Crystal record: Fe14AlPb (Cmmm)

This crystal was built from Fe14AlGe (Cmmm) by replacing Ge by Pb.

PBEsol: plane-wave DFT, gave the structure
HSE12: hybrid DFT, at the PBEsol geometry
r2SCAN: meta-GGA DFT, relaxed for itself

Computing times, on virtual CPUs of a shared AMD EPYC server
Method | k-points | One run
PBEsol | 7×7×4 | 1.9 min on 2 CPUs
r2SCAN | 7×7×4 | 75 s on 2 CPUs
HSE12 | 7×7×4 | 2.1 min on 16 CPUs
HSE06 | 7×7×4 | 2 min on 16 CPUs
One run is the wall time to compute the 16-atom cell from scratch, at fixed geometry with those k-points, plus any analysis of its bands, orbitals and charges, which differs between methods.

HSE12 tends to make a metal's bands too wide and its moments too large, so a GGA is often nearer to measurement. HSE12 is a refit of the screened hybrid HSE06, with more exact exchange. The density of states is a broadened average over interpolated bands, and can be 20% or more from the value at the Fermi level itself. The spins were started parallel, and another order may lie lower.

Property | PBEsol | HSE12 | r2SCAN
Formation energy (eV/atom) | 0.111 | n/a | 0.087
Spin moment per atom (μB) | 1.91 | 2.46 | 2.32
Volume per atom (Å³) | 11.80 | n/a | 12.68
Bulk modulus (GPa) | 173 | n/a | 149
Density of states within 0.4 eV of E_F (states/eV per atom) | 0.93 | 0.28 | 0.62
Shear modulus (GPa) | 76 | n/a | 50

It has no band gap in PBEsol, and the states at the Fermi level are mainly Fe d. It has none in HSE12 either. The machine-learned potential SevenNet-0 has no result, as it relaxes the parent to another structure.

At 0 K, PBEsol finds no imaginary vibration at the zone centre. In PBEsol it is unstable against its elements.

data_Fe14AlPb
_symmetry_space_group_name_H-M 'Cmmm'
_symmetry_Int_Tables_number 65
_cell_length_a 5.883
_cell_length_b 8.034
_cell_length_c 7.993
_cell_angle_alpha 90
_cell_angle_beta 90
_cell_angle_gamma 90
loop_
_atom_site_label
_atom_site_fract_x
_atom_site_fract_y
_atom_site_fract_z
Al1 0 0.5 0.5
Fe1 0 0 0
Fe2 0 0.5 0
Fe3 0.25 0.25 0
Fe4 0.25 0.25 0.5
Fe5 0 0.2528 0.2474
Fe6 0.2577 0 0.2348
Pb1 0 0 0.5